Relaxed structures: Li2Mo6P3Cl3

One point defect at a time was put into Li2Mo6P3Cl3: Mo vacancy (site 2 of 6); Cl-on-Mo antisite (site 2 of 6). The perfect cell has 28 atoms. Its lattice was held, and the atoms relaxed.

A neutral Mo vacancy (site 2 of 6) in Li2Mo6P3Cl3 (Pm), 28-atom cell, relaxed in PBE+D3(BJ) (GPAW):
27
Lattice="-8.3641 0 0.0841 0 8.7665 0 -4.0852 -4.3832 -6.8765" pbc="T T T"
Mo -10.894 -0.048 -6.418
Mo -10.894 4.431 -6.418
P -9.719 2.192 -6.077
P -9.7 -2.192 -6.027
Mo -3.881 2.192 -5.97
Mo -5.187 -0.043 -5.795
Mo -5.187 4.426 -5.795
Mo -3.673 -2.192 -5.376
Li -8.207 0.054 -5.412
Li -8.207 4.329 -5.412
Cl -6.156 2.192 -4.819
Cl -6.152 -2.192 -4.653
Cl -3.342 -0.066 -4.002
Cl -3.342 4.449 -4.002
Cl -9.236 2.192 -2.761
Cl -9.106 6.575 -2.804
P -6.365 0.079 -1.964
P -6.365 4.304 -1.964
Li -4.34 2.192 -1.359
Mo -8.794 -0.215 -1.204
Mo -8.794 4.598 -1.204
Mo -6.988 6.575 -1.237
Mo -7.314 2.192 -1.1
Li -3.811 6.575 -1.132
P -2.837 0.114 -0.667
P -2.837 4.27 -0.667
Mo -1.495 2.192 -0.438

A neutral Cl-on-Mo antisite (site 2 of 6) in Li2Mo6P3Cl3 (Pm), 28-atom cell, spin-polarized, relaxed in PBE+D3(BJ) (GPAW):
28
Lattice="-8.3641 0 0.0841 0 8.7665 0 -4.0852 -4.3832 -6.8765" pbc="T T T"
Mo -11.004 0 -6.39
Mo -11.004 4.383 -6.39
P -9.762 -2.192 -6.054
P -9.659 2.192 -6.016
Mo -5.205 -0.037 -5.801
Mo -5.205 4.42 -5.801
Li -8.26 -0.034 -5.536
Li -8.26 4.418 -5.536
Mo -3.772 -2.192 -5.409
Mo -3.682 2.192 -5.425
Cl -6.227 -2.192 -4.806
Cl -6.022 2.192 -4.454
Cl -3.33 -0.049 -4
Cl -3.33 4.432 -4
Cl -8.876 6.575 -3.118
Cl -9.264 2.192 -2.747
P -6.356 0.008 -1.913
P -6.356 4.375 -1.913
Mo -8.851 -0.059 -1.408
Mo -8.851 4.443 -1.408
Li -4.38 2.192 -1.337
Li -4.01 6.575 -1.167
Mo -7.08 6.575 -1.094
Mo -7.279 2.192 -1.048
P -2.87 0.117 -0.731
P -2.87 4.266 -0.731
Mo -1.559 2.192 -0.443
Cl -0.968 6.575 -0.416
